Relaxed structures: ScNbSn2F6

In ScNbSn2F6, every Sn atom was replaced by Ge, Zr or Pb. Each began in the structure of ScNbSn2F6, and the atoms and the lattice relaxed within its symmetry.

ScNbGe2F6 (Amm2), held on the lattice of ScNbSn2F6, relaxed in rVV10:
{"group": "Amm2", "cell": {"a": 6.61, "b": 3.036, "c": 16.438}, "sites": [["F", "2a", 0, 0, 0.3229], ["F", "2b", 0.5, 0, 0.5857], ["F", "4c", 0.1825, 0, 0.1845], ["F", "4c", 0.3115, 0, 0.8107], ["Ge", "2a", 0, 0, 0.0022], ["Ge", "2b", 0.5, 0, 0.9992], ["Nb", "2b", 0.5, 0, 0.3653], ["Sc", "2a", 0, 0, 0.7344]]}
